Tetragonal KCo2Nb3O10 from first principles

The starting structure is that of RbCa2Nb3O10 (P4/mmm), with Ca replaced by Co, and Rb replaced by K.

VASP relaxed the atoms and the lattice in PBE+U, with PBE PAW potentials (O, K_sv, Co, Nb_pv), a 520 eV cutoff, Gaussian smearing of 0.05 eV, U = 3.32 eV on Co d and 6×6×2 k-points along the computed cell's own vectors. r2SCAN was run once at that geometry, with no U, from the same starting spins. The spins are collinear and spin–orbit coupling is left out, so no moment has an orbital part. An atom's moment is the part within a sphere round it, so the atoms' moments needn't add up to the cell's. In a test, such moments on V to Ni lay typically 0.2 to 0.4 μB from measured ordered moments. In a test, a search of spin orders like the one below ended with antiparallel spins for three in four known antiferromagnets, and with parallel ones for seven in eight ferromagnets.

Computing times, on virtual CPUs of a shared Intel Xeon server
Method | k-points | Work | Runs | Total CPU time
PBE+U (VASP) | 6×6×2 | 1 cell of 16 atoms, relaxed | 4 | 75 min
r2SCAN (VASP) | 6×6×2 | 1 cell of 16 atoms, fixed geometry | 1 | 37 min
A total includes any relaxation, mostly from another method's geometry, and further runs for band edges, spin states, other properties or references, whose cells and meshes can differ.

A machine-learned potential finds that the relaxed structure, once disturbed, distorts and gains about 218 meV per atom or more. In a metal, r2SCAN tends to overstate moments. The PBE+U formation energy is against the pure elements, each relaxed by the same method but with no U on Co. It includes the fitted corrections of Wang et al. (2021) that the Materials Project uses: −0.687 eV for each O and −1.638 eV for each Co. In a test on known compounds, such values lay typically 0.05 eV per atom from measured enthalpies, and over 0.18 in one case of ten. It doesn't show whether the crystal is stable against other compounds.

The crystal is tetragonal (P4/mmm). Its 16-atom cell in JSON:
{"lattice_angstrom": [[3.9698, 0.0, 0.0], [0.0, 3.9698, 0.0], [0.0, 0.0, 14.9614]], "species": ["O", "O", "O", "O", "O", "O", "O", "O", "O", "O", "K", "Co", "Co", "Nb", "Nb", "Nb"], "fractional": [[0.0, 0.0, 0.6024], [0.0, 0.0, 0.3976], [0.5, 0.0, 0.7494], [0.0, 0.5, 0.7494], [0.5, 0.0, 0.2506], [0.0, 0.5, 0.2506], [0.0, 0.5, 0.0], [0.5, 0.0, 0.0], [0.0, 0.0, 0.1338], [0.0, 0.0, 0.8662], [0.5, 0.5, 0.5], [0.5, 0.5, 0.8254], [0.5, 0.5, 0.1746], [0.0, 0.0, 0.0], [0.0, 0.0, 0.2759], [0.0, 0.0, 0.7241]]}

Spin moments in μB, in the same order of atoms:
PBE+U: 0.01 0.01 0.07 0.07 0.07 0.07 0.02 0.02 0.03 0.03 0.00 2.74 2.74 0.00 0.01 0.01
r2SCAN: 0.01 0.01 0.09 0.09 0.09 0.09 0.02 0.02 0.04 0.04 0.00 2.70 2.70 −0.01 −0.01 −0.01

Property | Method and value
Net spin moment of the 16-atom cell | PBE+U gives 6.03 μB, r2SCAN gives 6.00 μB
Formation energy | PBE+U gives −2.270 eV/atom
Volume | PBE+U gives 14.74 Å³ per atom

In PBE+U the state given has parallel spins, and no gap or one of under 0.1 eV. Its spins started with sizes of 4 μB on Co and 0.6 μB on Nb. The crystal was first relaxed from a start with parallel spins, and one other pattern of signs was then tried at that geometry. The first state is the one given. The other had antiparallel spins that cancel, and lay within 1 meV per atom of Co of it, above or below. So small a difference leaves the true order open. The relaxation kept the symmetry of the atoms and their starting spins. Any distortions of under 0.02 Å were then averaged out.